Relaxed structures: MgIn2

One point defect at a time was put into MgIn2: Mg vacancy; Mg-on-In antisite. The perfect cell has 27 atoms. Its lattice was held, and the atoms relaxed.

MgIn2 (C2/m), relaxed in PBEsol (VASP):
{"group": "C2/m", "cell": {"a": 10.29, "b": 4.332, "c": 3.356, "beta": 108.78}, "sites": [["In", "4i", 0.164, 0.5, 0.6633], ["Mg", "2a", 0, 0, 0]]}

A neutral Mg vacancy in MgIn2 (C2/m), 27-atom cell, relaxed in PBEsol (VASP):
{"group": "C2/m", "cell": {"a": 13.978, "b": 12.996, "c": 9.742, "beta": 133.93}, "sites": [["In", "4i", 0.0001, 0, 0.333], ["In", "4i", 0.1674, 0.5, 0.3344], ["In", "4i", 0.1677, 0.5, 0.0008], ["In", "8j", 0.0002, 0.3328, 0.3361], ["In", "8j", 0.163, 0.1643, 0.3247], ["In", "8j", 0.163, 0.1642, 0.0013], ["Mg", "4g", 0, 0.3348, 0], ["Mg", "4i", 0.1682, 0.5, 0.6682], ["Mg", "8j", 0.1674, 0.1664, 0.6674]]}

A neutral Mg-on-In antisite in MgIn2 (C2/m), 27-atom cell, relaxed in PBEsol (VASP):
27
Lattice="6.1706 6.498 -3.3483 -6.1706 6.498 3.3483 3.1298 -6.498 6.2493" pbc="T T T"
In 2.051 2.153 -1.096
Mg 5.134 2.238 -0.159
Mg 5.153 6.498 -0.177
Mg 0.072 0 0.023
Mg 0.006 4.362 0.002
Mg 0.006 8.634 0.002
In 3.063 4.411 0.954
In 3.063 8.584 0.954
In -2.039 6.498 1.127
Mg 6.246 0 1.949
In 6.162 4.359 1.925
In 1.048 2.154 2.07
In 0.953 6.498 2.167
In -4.12 4.345 2.252
Mg 4.121 2.238 3.045
Mg 4.123 6.498 3.071
Mg -1.037 4.26 3.189
In 2.082 -4.335 4.211
In 2.111 0 4.16
In 2.082 4.335 4.211
In -2.89 6.498 4.368
In 5.161 0 5.015
In -0.009 2.139 5.273
In -5.123 4.343 5.418
Mg -2.05 4.26 6.393
In 1.095 -4.335 7.323
In 1.095 4.335 7.323
